Relaxed structures: LaNbO4

In LaNbO4, one O atom in 16 (site 2 of 2) was replaced by P, S or Se. All runs used one cell of 24 atoms, in which the atoms and the lattice relaxed.

P substituting for O (site 2 of 2) in LaNbO4 (C2/c), 1 in 16, spin-polarized, relaxed in PBEsol:
24
Lattice="-0.3714 -5.9644 -3.9519 -0.1226 5.9042 -3.8667 7.4747 0.162 -0.032" pbc="T T T"
P 4.532 -0.272 -7.588
Nb 2.509 1.402 -6.846
O 0.314 -0.477 -6.464
O 6.028 3.439 -5.373
O 2.087 -2.385 -5.173
O 2.724 0.434 -5.239
La 4.36 -1.48 -4.976
Nb 0.625 -1.295 -4.815
La 0.597 4.431 -4.744
O 6.034 0.497 -4.562
O 6.665 -2.278 -4.548
O 2.831 3.436 -4.399
O 0.877 -0.327 -3.186
O 0.367 2.455 -3.249
O 4.091 -3.231 -3.1
La 6.589 -4.199 -3.002
Nb 6.453 1.427 -2.979
La 2.608 1.525 -2.853
O 3.999 -0.534 -2.774
O 4.929 2.411 -2.564
O 1.226 -3.367 -2.473
Nb 4.401 -1.786 -1.456
O 6.714 0.634 -1.263
O 2.207 0.762 -0.582

S substituting for O (site 2 of 2) in LaNbO4 (C2/c), 1 in 16, relaxed in PBEsol:
24
Lattice="-0.2334 -5.8739 -3.8574 -0.0404 5.8694 -3.8576 7.6376 0.1262 -0.2532" pbc="T T T"
S 4.746 -0.255 -7.462
Nb 2.711 1.463 -6.811
O 0.447 -0.43 -6.388
O 6.279 3.406 -5.391
O 2.299 -2.41 -5.192
O 2.94 0.493 -5.232
La 4.566 -1.432 -4.97
Nb 0.774 -1.396 -4.816
La 0.809 4.45 -4.812
O 6.891 -2.302 -4.706
O 6.245 0.537 -4.652
O 3.013 3.365 -4.561
O 1.158 -0.434 -3.269
O 0.522 2.521 -3.259
Nb 6.644 1.591 -3.16
La 6.744 -4.203 -3.139
O 4.27 -3.198 -3.117
La 2.732 1.511 -2.929
O 4.227 -0.507 -2.76
O 5.063 2.483 -2.698
O 1.265 -3.341 -2.565
O 7.091 0.681 -1.613
Nb 4.574 -1.776 -1.474
O 2.357 0.641 -0.645

Se substituting for O (site 2 of 2) in LaNbO4 (C2/c), 1 in 16, relaxed in PBEsol:
24
Lattice="-0.2979 -5.8602 -3.9635 -0.1511 5.8917 -4.0121 7.4596 0.1008 -0.0828" pbc="T T T"
Se 4.573 -0.394 -7.581
Nb 2.391 1.275 -6.923
O 0.533 -0.191 -6.622
O 5.991 3.416 -5.579
O 2.032 -2.295 -5.325
O 2.737 0.465 -5.233
La 4.3 -1.467 -4.974
Nb 0.613 -1.15 -4.941
La 0.605 4.477 -4.938
O 6.655 -2.227 -4.715
O 6.138 0.451 -4.681
O 2.774 3.405 -4.59
O 0.343 2.56 -3.409
O 1.009 -0.386 -3.28
La 6.577 -4.141 -3.165
O 4.038 -3.268 -3.067
Nb 6.428 1.473 -3.108
La 2.554 1.56 -2.913
O 4.066 -0.514 -2.759
O 1.248 -3.336 -2.554
O 4.864 2.372 -2.644
Nb 4.363 -1.881 -1.561
O 6.955 0.739 -1.485
O 2.339 0.647 -0.652
